Relaxed structures: RhCo

Films of RhCo with (11-20) faces were cut to different thicknesses. Each has the bulk's composition, and bare surfaces. The in-plane lattice was held at the bulk's, and all atoms relaxed.

The (11-20) surface of RhCo (P-6m2), 3.9 Å film, spin-polarized, relaxed in PBEsol (VASP):
6
Lattice="4.1348 0 0 0 4.5323 0 0 0 15.6185" pbc="T T F"
Rh 2.067 0.843 6.535
Co 0 2.15 6.704
Rh 2.067 3.132 7.809
Co 0 4.478 7.809
Co 0 2.15 8.914
Rh 2.067 0.843 9.083

The (11-20) surface of RhCo (P-6m2), 5.2 Å film, spin-polarized, relaxed in PBEsol (VASP):
8
Lattice="4.1348 0 0 0 4.5323 0 0 0 16.9277" pbc="T T F"
Rh 2.067 0.827 6.49
Co 0 2.161 6.77
Rh 2.067 3.088 7.803
Co 0 4.499 7.774
Rh 2.067 0.822 9.125
Co 0 2.233 9.154
Co 0 4.427 10.158
Rh 2.067 3.093 10.438

The (11-20) surface of RhCo (P-6m2), 6.5 Å film, spin-polarized, relaxed in PBEsol (VASP):
10
Lattice="4.1348 0 0 0 4.5323 0 0 0 18.237" pbc="T T F"
Rh 2.067 0.815 6.529
Co 0 2.163 6.756
Rh 2.067 3.089 7.773
Co 0 4.489 7.826
Rh 2.067 0.796 9.118
Co 0 2.267 9.118
Co 0 4.489 10.411
Rh 2.067 3.089 10.464
Co 0 2.163 11.481
Rh 2.067 0.815 11.708

The (11-20) surface of RhCo (P-6m2), 7.9 Å film, spin-polarized, relaxed in PBEsol (VASP):
12
Lattice="4.1348 0 0 0 4.5323 0 0 0 19.5462" pbc="T T F"
Rh 2.067 0.801 6.498
Co 0 2.164 6.794
Rh 2.067 3.077 7.808
Co 0 4.499 7.807
Rh 2.067 0.782 9.074
Co 0 2.273 9.174
Co 0 0.007 10.372
Rh 2.067 3.048 10.472
Rh 2.067 0.811 11.739
Co 0 2.233 11.739
Co 0 4.43 12.752
Rh 2.067 3.067 13.048
